Crystal record: CaSnO2 (Pmmn)

This crystal was modelled from SrSnO2 (Pmmn) by replacing Sr by Ba, then replacing Ba by Ca.

Structure relaxed by r2SCAN+rVV10 in the program VASP. Also run on that structure: the hybrid HSE06 (VASP) and the hybrid sX-LDA (VASP). Relaxed separately: rev-vdW-DF2 (VASP).

Computing times, on virtual CPUs of a shared AMD EPYC server
Method | k-points | One run
r2SCAN+rVV10 (VASP) | 7×4×4 | 4.5 min on 1 CPU
rev-vdW-DF2 (VASP) | 7×4×4 | 1.8 min on 1 CPU
mBEEF (VASP) | 7×4×4 | 3.9 min on 1 CPU
r2SCAN+rVV10 (VASP, second run) | 7×4×4 | 3.4 min on 2 CPUs
HSE06 (VASP) | 4×3×2 | 1.7 min on 16 CPUs
sX-LDA (VASP) | 4×3×2 | 2.5 min on 16 CPUs
HSE06+BSE (VASP) | 7×5×4 | 12 min on 16 CPUs
One run is the wall time to compute the 8-atom cell from scratch, at fixed geometry with those k-points, plus any analysis of its bands, orbitals and charges, which differs between methods. The time of a method with +BSE in its name includes its semilocal bands and screening, but not the run whose gap it borrows.

A machine-learned potential finds that this structure, once disturbed, distorts and gains at least 9 meV per atom. Optical values are for the mean permittivity over polarisations, from direct transitions, broadened by 0.1 eV or more, and lack excitons, local fields and phonons. They have a k-mesh of their own (14×8×8), which can leave them a few per cent off. For HSE06 and sX-LDA they come from the transitions of r2SCAN+rVV10, all moved by the difference between the direct gaps, which can jump by a few tenths of an eV where that gap changes its k-point or its bands. The onset of absorption is not the band gap. In tests on known crystals, it was typically 23% too low in PBEsol and 8% too low in r2SCAN, but 9% too high with the hybrid HSE06. In tests on transparent crystals, the index at 589 nm was typically 11% too high in PBEsol and 6% too high in r2SCAN, and 3 or 4% off with the hybrid HSE06. In tests on known crystals, the index and extinction at 193 nm were typically 0.1 off, and at times 0.6. A method whose gap is too narrow can find absorption in a crystal that is really transparent at that wavelength. sX-LDA is the LDA with full exact exchange under Thomas-Fermi (exponential) screening. This is VASP's form of it, with one range for all crystals, so its errors needn't be those of other published forms. sX-LDA typically makes a semiconductor's gap 0.5 eV too narrow.

The crystal is orthorhombic (Pmmn). Its primitive cell in extended XYZ format, in Å:
8
Lattice="3.4531 0 0 0 5.8463 0 0 0 7.2109" pbc="T T T"
O 0 4.425 5.962
O 1.727 4.345 1.249
O 0 1.422 5.962
O 1.727 1.502 1.249
Ca 0 0 0.726
Ca 1.727 2.923 6.485
Sn 0 0 4.59
Sn 1.727 2.923 2.621

Ca has 6 O at 2.35 to 2.43 Å.

Property | r2SCAN+rVV10 | HSE06 | rev-vdW-DF2 | sX-LDA
Band gap (eV) | 0.74 | 1.15 | 0.71 | 0.84
Formation energy (eV/atom) | −2.256 | n/a | −2.226 | n/a
Volume per atom (Å³) | 18.20 | n/a | 18.53 | n/a
Onset of strong absorption (10 per μm), in eV | 0.92 | 1.33 | 0.88 | 1.05
Reflectance at 589 nm (%) | 9.0 | 8.9 | 13.5 | 7.6
Refractive index at 589 nm | 1.82 | 1.16 | 2.13 | 1.68
Extinction coefficient at 193 nm | 1.30 | 0.92 | 1.29 | 1.34

In r2SCAN+rVV10 the gap is indirect; the valence edge is mainly O p, Sn p and Sn s; the conduction edge is mainly Sn p and O p. Excitons were added by the Bethe-Salpeter equation (HSE06+BSE, in VASP), on r2SCAN bands moved rigidly to the gap of HSE06. In tests, such excitons' binding energies lay 10 to 90% above those of published calculations. The ions are held still. In a polar crystal their screening weakens the real binding, at times severalfold if it is well under 1 eV. HSE06's gap is often 1 to 3 eV too narrow in a wide-gap crystal, and about 1 eV in a thin film, which puts the excitons too low by as much, and an index up to 15% too high. In HSE06+BSE, the lowest direct exciton's binding energy is 0.33 eV, the lowest bright exciton's energy is 0.94 eV and the onset of strong absorption is 0.82 eV. The binding energy counts from the smallest direct gap, and that exciton is bright.

At 0 K, rev-vdW-DF2 finds almost no stiffness against one strain.